Relaxed structures: Cu2ZnGeSe4

In Cu2ZnGeSe4, every Zn atom was replaced by Mg or Cd. Each began in the structure of Cu2ZnGeSe4, and the atoms and the lattice relaxed within its symmetry.

Cu2ZnGeSe4 (I-4), relaxed in PBEsol (Quantum ESPRESSO):
{"group": "I-4", "cell": {"a": 5.557, "c": 11.057}, "sites": [["Cu", "2a", 0, 0, 0], ["Cu", "2d", 0, 0.5, 0.75], ["Ge", "2c", 0, 0.5, 0.25], ["Se", "8g", 0.2422, 0.2471, 0.8751], ["Zn", "2b", 0, 0, 0.5]]}

Cu2ZnGeSe4 (I-4), relaxed in SG4 (VASP):
{"group": "I-4", "cell": {"a": 5.561, "c": 11.056}, "sites": [["Cu", "2a", 0, 0, 0], ["Cu", "2d", 0, 0.5, 0.75], ["Ge", "2c", 0, 0.5, 0.25], ["Se", "8g", 0.2429, 0.2465, 0.8749], ["Zn", "2b", 0, 0, 0.5]]}

Cu2MgGeSe4 (I-4), relaxed in PBEsol (Quantum ESPRESSO):
{"group": "I-4", "cell": {"a": 5.605, "c": 11.327}, "sites": [["Cu", "2a", 0, 0, 0], ["Cu", "2d", 0, 0.5, 0.75], ["Ge", "2c", 0, 0.5, 0.25], ["Mg", "2b", 0, 0, 0.5], ["Se", "8g", 0.2349, 0.2371, 0.8707]]}

Cu2MgGeSe4 (I-4), relaxed in SG4 (VASP):
{"group": "I-4", "cell": {"a": 5.602, "c": 11.327}, "sites": [["Cu", "2a", 0, 0, 0], ["Cu", "2d", 0, 0.5, 0.75], ["Ge", "2c", 0, 0.5, 0.25], ["Mg", "2b", 0, 0, 0.5], ["Se", "8g", 0.2358, 0.2367, 0.8706]]}

Cu2CdGeSe4 (I-4), relaxed in PBEsol (Quantum ESPRESSO):
{"group": "I-4", "cell": {"a": 5.648, "c": 11.377}, "sites": [["Cd", "2b", 0, 0, 0.5], ["Cu", "2a", 0, 0, 0], ["Cu", "2d", 0, 0.5, 0.75], ["Ge", "2c", 0, 0.5, 0.25], ["Se", "8g", 0.2291, 0.2326, 0.8688]]}

Cu2CdGeSe4 (I-4), relaxed in SG4 (VASP):
{"group": "I-4", "cell": {"a": 5.648, "c": 11.385}, "sites": [["Cd", "2b", 0, 0, 0.5], ["Cu", "2a", 0, 0, 0], ["Cu", "2d", 0, 0.5, 0.75], ["Ge", "2c", 0, 0.5, 0.25], ["Se", "8g", 0.2297, 0.2318, 0.8685]]}

Cu2CdGeSe4 (I-4), held on the lattice of Cu2ZnGeSe4, relaxed in HSE06 (VASP):
{"group": "I-4", "cell": {"a": 5.64, "c": 11.124}, "sites": [["Cd", "2b", 0, 0, 0.5], ["Cu", "2a", 0, 0, 0], ["Cu", "2d", 0, 0.5, 0.75], ["Ge", "2c", 0, 0.5, 0.25], ["Se", "8g", 0.2288, 0.7626, 0.1324]]}

Cu2CdGeSe4 (I-4), held on the lattice of Cu2ZnGeSe4, relaxed in PBEsol (Quantum ESPRESSO):
{"group": "I-4", "cell": {"a": 5.557, "c": 11.057}, "sites": [["Cd", "2b", 0, 0, 0.5], ["Cu", "2a", 0, 0, 0], ["Cu", "2d", 0, 0.5, 0.75], ["Ge", "2c", 0, 0.5, 0.25], ["Se", "8g", 0.2284, 0.2331, 0.8689]]}

Cu2CdGeSe4 (I-4), held on the lattice of Cu2ZnGeSe4, relaxed in SG4 (VASP):
{"group": "I-4", "cell": {"a": 5.561, "c": 11.056}, "sites": [["Cd", "2b", 0, 0, 0.5], ["Cu", "2a", 0, 0, 0], ["Cu", "2d", 0, 0.5, 0.75], ["Ge", "2c", 0, 0.5, 0.25], ["Se", "8g", 0.2289, 0.2323, 0.8686]]}
